Crystal record: In3Al2P4As (C2)

The starting structure is that of InP (F-43m), with 1/5 of the P replaced by As and 2/5 of the In replaced by Al in one ordered arrangement.

How was it computed?
VASP relaxed the cell in r2SCAN, with PBE PAW potentials (Al, P, As, In_d), a 450 eV cutoff, Gaussian smearing of 0.02 eV. That geometry also served for the hybrid HSE06 (VASP). A copy was also relaxed with PBEsol (VASP).

Computing times, on virtual CPUs of a shared Intel Xeon server
Method | k-points | One run
r2SCAN (VASP) | 5×5×4 | not given
r2SCAN (GPAW) | 5×5×4 | 12 min on 8 CPUs
PBEsol (VASP) | 5×5×4 | not given
r2SCAN+D3(BJ) (VASP) | 5×5×4 | not given
mTASK (VASP) | 5×5×4 | not given
HSE06 (VASP) | 3×3×2 | not given
One run is the wall time to compute the 10-atom cell from scratch, at fixed geometry with those k-points, plus any analysis of its bands, orbitals and charges, which differs between methods. Semilocal runs correct the energies, forces and stresses of HSE06 (VASP) for a coarse k-mesh, and a single run's time leaves them out.

The formation energy's elemental references include orthorhombic P. The HSE06 k-mesh is coarse, which can put its gap about 0.05 eV off.

What does the calculation predict?
Band gap (eV): r2SCAN gives 1.85, HSE06 gives 2.17, PBEsol gives 1.30
Formation energy (eV/atom): r2SCAN gives −0.510, PBEsol gives −0.336
Volume per atom (Å³): r2SCAN gives 23.91, PBEsol gives 23.73
Bulk modulus (GPa): PBEsol gives 72

In r2SCAN the gap is direct; the valence edge is mainly P p and As p; the conduction edge is mainly P s and In s. mTASK in the program VASP disagrees on the band gap, giving 2.85 eV.

What is known of its stability?
At 0 K, PBEsol finds no imaginary vibration at the zone centre.

Where are the atoms?
The crystal is monoclinic (C2). Its primitive cell in extended XYZ format, in Å:
10
Lattice="6.4402 -2.8838 -0.014 6.4402 2.8838 -0.014 -6.4542 0 6.4507" pbc="T T T"
Al 1.981 1.111 5.802
Al 4.445 1.111 0.621
P 5.11 -0.192 2.476
P 1.316 -0.192 3.946
P 9.103 -0.291 1.153
P -2.677 -0.291 5.27
As 6.44 2.402 -0.014
In -0.668 -1.687 4.525
In 7.094 -1.687 1.898
In 3.213 -1.727 3.211